Relaxed structures: UScS3

The amount of Sb in UScS3 was varied, by putting it in place of one S atom (site 1 of 2) in cells of 30, 20 and 10 atoms. In each cell the atoms and the lattice relaxed.

UScS3 (Cmcm), spin-polarized, relaxed in PBEsol:
{"group": "Cmcm", "cell": {"a": 3.65, "b": 11.989, "c": 8.968}, "sites": [["S", "4c", 0, 0.4147, 0.25], ["S", "8f", 0, 0.1427, 0.0642], ["Sc", "4b", 0, 0.5, 0], ["U", "4c", 0, 0.2498, 0.75]]}

Sb substituting for S (site 1 of 2) in UScS3 (Cmcm), 5.56% Sb, spin-polarized, relaxed in PBEsol:
30
Lattice="5.5104 -6.0367 0.0791 -5.5104 -6.0367 0.0791 0 0.1186 -9.0186" pbc="T T T"
S 0.019 -1.59 -8.469
S -1.856 -7.626 -8.39
S 1.837 -7.627 -8.342
U -1.768 -2.985 -6.953
U -0.069 -9.021 -6.874
U 1.837 -2.904 -6.798
S -3.674 -4.903 -6.695
S 0.048 -4.926 -6.687
S 3.625 -4.926 -6.687
S 0.005 -1.641 -5.151
S -1.842 -7.677 -5.072
Sb 1.837 -7.78 -4.944
Sc -3.674 -5.982 -4.437
Sc -0.134 -5.873 -4.395
Sc 3.808 -5.873 -4.395
S 1.837 -4.256 -3.804
S 0.045 -10.271 -3.669
S -1.882 -4.234 -3.748
S -3.674 -7.058 -2.193
S -0.025 -7.061 -2.184
S 3.698 -7.061 -2.184
U 0.012 -2.992 -2.109
U -1.848 -9.029 -2.03
U 1.837 -9.002 -1.948
S -1.818 -4.351 -0.505
S 1.837 -4.325 -0.489
S -0.018 -10.388 -0.426
Sc -3.674 -6.042 0.07
Sc 0.015 -6.049 0.065
Sc 3.658 -6.049 0.065

Sb substituting for S (site 1 of 2) in UScS3 (Cmcm), 8.33% Sb, spin-polarized, relaxed in PBEsol:
20
Lattice="1.8364 6.0412 -0.1413 -7.3512 0.0018 0.0017 3.6735 -0.2121 9.1302" pbc="T T T"
S -1.845 4.355 0.382
S -5.51 4.343 0.474
U -3.621 2.946 1.933
U -0.057 2.956 1.922
S -5.53 1.015 2.268
S -1.823 0.957 2.27
S -1.84 4.285 3.654
Sb 1.835 4.094 3.94
Sc -5.411 -0.006 4.583
Sc -1.935 -0.001 4.602
S -3.654 1.647 5.314
S -0.024 1.565 5.325
S -0.052 4.82 6.7
S 3.723 4.816 6.684
U -1.829 2.841 7.024
U 1.821 2.88 6.951
S 0.011 1.468 8.545
S 3.659 1.476 8.528
Sc -0.015 5.829 8.98
Sc 3.682 5.811 8.958

Sb substituting for S (site 1 of 2) in UScS3 (Cmcm), 16.7% Sb, spin-polarized, relaxed in PBEsol:
10
Lattice="-3.6617 0 0 -1.8308 6.1277 -0.0572 0 0.0856 -9.2178" pbc="T T T"
S -1.831 4.484 -8.736
U -3.662 2.996 -7.348
S -1.831 1.037 -6.957
Sb -1.831 4.316 -5.239
Sc -1.831 0.318 -4.52
S -3.662 1.851 -3.753
S -3.662 5.101 -2.392
U -1.831 3.147 -2.109
S -3.662 1.679 -0.609
Sc -3.662 6.096 -0.102
